Crystal record: MgCdV3O8 (P63mc)

The starting structure is that of Mg2Mn3O8 (P63mc), with Mn replaced by V, and the Mg on one of its sites replaced by Cd.

VASP relaxed the atoms and the lattice in PBE+U, with PBE PAW potentials (O, Mg, V_pv, Cd), a 520 eV cutoff, Gaussian smearing of 0.05 eV, U = 3.25 eV on V d and 4×4×2 k-points along the computed cell's own vectors. r2SCAN was run once at that geometry, with no U, from the same starting spins. The spins are collinear and spin–orbit coupling is left out, so no moment has an orbital part. An atom's moment is the part within a sphere round it, so the atoms' moments needn't add up to the cell's. In a test, such moments on V to Ni lay typically 0.2 to 0.4 μB from measured ordered moments. In a test, a search of spin orders like the one below ended with antiparallel spins for three in four known antiferromagnets, and with parallel ones for seven in eight ferromagnets.

Computing times, on virtual CPUs of a shared server
Method | k-points | Work | Runs | Total CPU time
PBE+U (VASP) | 4×4×2 | 1 cell of 26 atoms, relaxed | 6 | 3.1 h
r2SCAN (VASP) | 4×4×2 | 1 cell of 26 atoms, fixed geometry | 1 | 41 min
A total includes any relaxation, mostly from another method's geometry, and further runs for band edges, spin states, other properties or references, whose cells and meshes can differ.

A machine-learned potential finds that the relaxed structure, once disturbed, distorts and gains about 10 meV per atom or more. The PBE+U formation energy is against the pure elements, each relaxed by the same method but with no U on V. It includes the fitted corrections of Wang et al. (2021) that the Materials Project uses: −0.687 eV for each O and −1.700 eV for each V. In a test on known compounds, such values lay typically 0.05 eV per atom from measured enthalpies, and over 0.18 in one case of ten. It doesn't show whether the crystal is stable against other compounds.

Property | Method and value
Net spin moment of the 26-atom cell | PBE+U gives 6.00 μB, r2SCAN gives 6.00 μB
Formation energy | PBE+U gives −2.377 eV/atom
Volume | PBE+U gives 11.82 Å³ per atom

In PBE+U the state given has parallel spins, and a gap at the computed k-points. Its spins started with sizes of 3 μB on V. The crystal was first relaxed from a start with parallel spins, and two other patterns of signs were then tried at that geometry. The first state is the one given. The nearest other had antiparallel spins that cancel, and lay within 1 meV per atom of V of it, above or below. So small a difference leaves the true order open. The relaxation kept the symmetry of the atoms and their starting spins. Any distortions of under 0.02 Å were then averaged out.

The crystal is hexagonal, P63mc (No. 186), with a = 6.021 Å, c = 9.791 Å. These and the sites are of the conventional cell, and the computed one has 26 atoms.

Element | Site | Position | Spin moment in PBE+U (μB) | Spin moment in r2SCAN (μB)
O | 6c | 0.3294, 0.1647, 0.1506 | −0.05 | −0.05
O | 6c | 0.0551, 0.5276, 0.3595 | −0.02 | −0.02
O | 2a | 0, 0, 0.3485 | 0.00 | 0.00
O | 2b | 1/3, 2/3, 0.1414 | 0.00 | 0.00
Mg | 2b | 2/3, 1/3, 0.0224 | 0.00 | 0.00
V | 6c | 0.1623, 0.3246, 0.2433 | 1.03 | 1.02
Cd | 2b | 2/3, 1/3, 0.4210 | 0.01 | 0.01